BiTaS4 (P2/m)

BiTaS4 was modelled from ScTaS4 (P2/m) by replacing Sc by Bi.

The geometry is from r2SCAN+D3(BJ) (our DFT code, 500 eV cutoff) under symmetry constraints. Values from rVV10 (our DFT code), the hybrid HSE06+D3(BJ) (our DFT code) and LDA (VASP) follow a separate relaxation.

Computing times, on virtual CPUs of a shared AMD EPYC server
Method | k-points | One run
r2SCAN+D3(BJ) (our DFT code) | 6×10×6 | 60 s on 1 CPU
r2SCAN+D3(BJ) (VASP) | 6×10×6 | not given
rVV10 (our DFT code) | 6×10×6 | 50 s on 1 CPU
LDA (VASP) | 6×10×6 | not given
r2SCAN+D3(BJ)+SOC (our DFT code) | 6×10×6 | 98 s on 2 CPUs
HSE06+D3(BJ) (our DFT code) | 6×10×6 | 69 s on 4 CPUs
One run is the wall time to compute the 6-atom cell from scratch, at fixed geometry with those k-points, plus any analysis of its bands, orbitals and charges, which differs between methods.

A machine-learned potential finds that this structure, once disturbed, distorts and gains at least 5 meV per atom. The formation energy's elemental references include the S8 molecule. HSE06+D3(BJ) (our DFT code): In tests on layered crystals, this functional made a layer's own lattice about 1% too small, and put the layers about 3% too close.

Monoclinic, P2/m (No. 10), with a = 5.737 Å, b = 3.646 Å, c = 6.717 Å, β = 92.3°
S 2m (0.243, 0, 0.363), 2n (0.743, 1/2, 0.204)
Bi 1a (0, 0, 0)
Ta 1f (0, 1/2, 1/2)

Ta has 6 S at 2.43 to 2.49 Å; Bi has 6 S at 2.74 to 2.76 Å.

Formation energy (eV/atom): r2SCAN+D3(BJ) gives −0.826, rVV10 gives −0.761, HSE06+D3(BJ) gives −0.798, LDA gives −0.737
Volume per atom (Å³): r2SCAN+D3(BJ) gives 23.40, rVV10 gives 23.98, HSE06+D3(BJ) gives 21.99, LDA gives 21.90
Bulk modulus (GPa): r2SCAN+D3(BJ) gives 36, rVV10 gives 37, HSE06+D3(BJ) gives 44
Shear modulus (GPa): r2SCAN+D3(BJ) gives 25, rVV10 gives 24, HSE06+D3(BJ) gives 32
Highest TO phonon at Γ (cm⁻¹): rVV10 gives 331, HSE06+D3(BJ) gives 366

It has no band gap in r2SCAN+D3(BJ). BEEF-vdW in the program VASP disagrees on the volume per atom, giving 25.84 Å³.

At 0 K, rVV10 finds it unstable, with imaginary vibration at the zone centre (down to 109i cm⁻¹).